Relaxed structures: TaSn4S6Se4

In TaSn4S6Se4, every Sn atom was replaced by Ti, Mo, Hf or Pt. Each began in the structure of TaSn4S6Se4, and the atoms and the lattice relaxed within its symmetry.

TaSn4S6Se4 (P3m1), relaxed in rev-vdW-DF2 (VASP):
{"group": "P3m1", "cell": {"a": 3.685, "c": 29.958}, "sites": [["S", "1b", "1/3", "2/3", 0.0518], ["S", "1b", "1/3", "2/3", 0.2475], ["S", "1b", "1/3", "2/3", 0.8472], ["S", "1c", "2/3", "1/3", 0.1484], ["S", "1c", "2/3", "1/3", 0.554], ["S", "1c", "2/3", "1/3", 0.7479], ["Se", "1b", "1/3", "2/3", 0.4573], ["Se", "1b", "1/3", "2/3", 0.6528], ["Se", "1c", "2/3", "1/3", 0.3467], ["Se", "1c", "2/3", "1/3", 0.947], ["Sn", "1a", 0, 0, 0.002], ["Sn", "1a", 0, 0, 0.1979], ["Sn", "1a", 0, 0, 0.402], ["Sn", "1a", 0, 0, 0.7977], ["Ta", "1a", 0, 0, 0.5998]]}

TaTi4S6Se4 (P3m1), unstable to distortion according to a learned potential, relaxed in rev-vdW-DF2 (VASP):
{"group": "P3m1", "cell": {"a": 3.426, "c": 29.308}, "sites": [["S", "1b", "1/3", "2/3", 0.0521], ["S", "1b", "1/3", "2/3", 0.2444], ["S", "1b", "1/3", "2/3", 0.8512], ["S", "1c", "2/3", "1/3", 0.1481], ["S", "1c", "2/3", "1/3", 0.5487], ["S", "1c", "2/3", "1/3", 0.7548], ["Se", "1b", "1/3", "2/3", 0.4505], ["Se", "1b", "1/3", "2/3", 0.6575], ["Se", "1c", "2/3", "1/3", 0.3419], ["Se", "1c", "2/3", "1/3", 0.95], ["Ta", "1a", 0, 0, 0.5996], ["Ti", "1a", 0, 0, 0.0057], ["Ti", "1a", 0, 0, 0.1961], ["Ti", "1a", 0, 0, 0.396], ["Ti", "1a", 0, 0, 0.8033]]}

TaMo4S6Se4 (P3m1), unstable to distortion according to a learned potential, relaxed in rev-vdW-DF2 (VASP):
{"group": "P3m1", "cell": {"a": 3.275, "c": 30.401}, "sites": [["Mo", "1a", 0, 0, 0.0057], ["Mo", "1a", 0, 0, 0.1951], ["Mo", "1a", 0, 0, 0.3965], ["Mo", "1a", 0, 0, 0.8032], ["S", "1b", "1/3", "2/3", 0.0554], ["S", "1b", "1/3", "2/3", 0.2457], ["S", "1b", "1/3", "2/3", 0.8537], ["S", "1c", "2/3", "1/3", 0.1447], ["S", "1c", "2/3", "1/3", 0.5484], ["S", "1c", "2/3", "1/3", 0.7526], ["Se", "1b", "1/3", "2/3", 0.453], ["Se", "1b", "1/3", "2/3", 0.6578], ["Se", "1c", "2/3", "1/3", 0.34], ["Se", "1c", "2/3", "1/3", 0.9483], ["Ta", "1a", 0, 0, 0.5998]]}

TaPt4S6Se4 (P3m1), relaxed in rev-vdW-DF2 (VASP):
{"group": "P3m1", "cell": {"a": 3.604, "c": 26.416}, "sites": [["Pt", "1a", 0, 0, 0.0089], ["Pt", "1a", 0, 0, 0.1912], ["Pt", "1a", 0, 0, 0.3865], ["Pt", "1a", 0, 0, 0.8121], ["S", "1b", "1/3", "2/3", 0.0554], ["S", "1b", "1/3", "2/3", 0.2373], ["S", "1b", "1/3", "2/3", 0.8579], ["S", "1c", "2/3", "1/3", 0.1453], ["S", "1c", "2/3", "1/3", 0.5469], ["S", "1c", "2/3", "1/3", 0.7659], ["Se", "1b", "1/3", "2/3", 0.4395], ["Se", "1b", "1/3", "2/3", 0.6618], ["Se", "1c", "2/3", "1/3", 0.3341], ["Se", "1c", "2/3", "1/3", 0.9568], ["Ta", "1a", 0, 0, 0.6003]]}

TaTi4S6Se4 (P3m1), held on the lattice of TaSn4S6Se4, relaxed in r2SCAN+rVV10 (VASP):
{"group": "P3m1", "cell": {"a": 3.669, "c": 30.354}, "sites": [["S", "1b", "1/3", "2/3", 0.0459], ["S", "1b", "1/3", "2/3", 0.24], ["S", "1b", "1/3", "2/3", 0.8451], ["S", "1c", "2/3", "1/3", 0.1539], ["S", "1c", "2/3", "1/3", 0.5546], ["S", "1c", "2/3", "1/3", 0.7589], ["Se", "1b", "1/3", "2/3", 0.4461], ["Se", "1b", "1/3", "2/3", 0.652], ["Se", "1c", "2/3", "1/3", 0.3486], ["Se", "1c", "2/3", "1/3", 0.9543], ["Ta", "1a", 0, 0, 0.5997], ["Ti", "1a", 0, 0, 0.0047], ["Ti", "1a", 0, 0, 0.1969], ["Ti", "1a", 0, 0, 0.3971], ["Ti", "1a", 0, 0, 0.8023]]}

TaTi4S6Se4 (P3m1), held on the lattice of TaSn4S6Se4, relaxed in rev-vdW-DF2 (VASP):
{"group": "P3m1", "cell": {"a": 3.685, "c": 29.957}, "sites": [["S", "1b", "1/3", "2/3", 0.046], ["S", "1b", "1/3", "2/3", 0.2408], ["S", "1b", "1/3", "2/3", 0.8456], ["S", "1c", "2/3", "1/3", 0.1535], ["S", "1c", "2/3", "1/3", 0.554], ["S", "1c", "2/3", "1/3", 0.7583], ["Se", "1b", "1/3", "2/3", 0.4469], ["Se", "1b", "1/3", "2/3", 0.6534], ["Se", "1c", "2/3", "1/3", 0.3474], ["Se", "1c", "2/3", "1/3", 0.953], ["Ta", "1a", 0, 0, 0.6], ["Ti", "1a", 0, 0, 0.0048], ["Ti", "1a", 0, 0, 0.1971], ["Ti", "1a", 0, 0, 0.397], ["Ti", "1a", 0, 0, 0.8023]]}
